Relaxed structures: InCu3O2

Hydrostatic pressure was applied to InCu3O2. The atoms and the lattice relaxed at each pressure.

InCu3O2 (R-3m), relaxed in r2SCAN:
{"group": "R-3m", "cell": {"a": 5.809, "c": 9.697}, "sites": [["Cu", "9e", 0, 0.5, 0], ["In", "3a", 0, 0, 0], ["O", "6c", 0, 0, 0.2566]]}

InCu3O2 (R-3m), at 5 GPa, relaxed in r2SCAN:
{"group": "R-3m", "cell": {"a": 5.611, "c": 9.636}, "sites": [["Cu", "9e", 0, 0.5, 0], ["In", "3a", 0, 0, 0], ["O", "6c", 0, 0, 0.2454]]}

InCu3O2 (R-3m), at 10 GPa, relaxed in r2SCAN:
{"group": "R-3m", "cell": {"a": 5.466, "c": 9.613}, "sites": [["Cu", "9e", 0, 0.5, 0], ["In", "3a", 0, 0, 0], ["O", "6c", 0, 0, 0.2383]]}

InCu3O2 (R-3m), at 15 GPa, relaxed in PBEsol (doubtful):
{"group": "R-3m", "cell": {"a": 5.315, "c": 9.585}, "sites": [["Cu", "9e", 0, 0.5, 0], ["In", "3a", 0, 0, 0], ["O", "6c", 0, 0, 0.2319]]}

InCu3O2 (R-3m), at 15 GPa, relaxed in r2SCAN:
{"group": "R-3m", "cell": {"a": 5.359, "c": 9.583}, "sites": [["Cu", "9e", 0, 0.5, 0], ["In", "3a", 0, 0, 0], ["O", "6c", 0, 0, 0.2337]]}
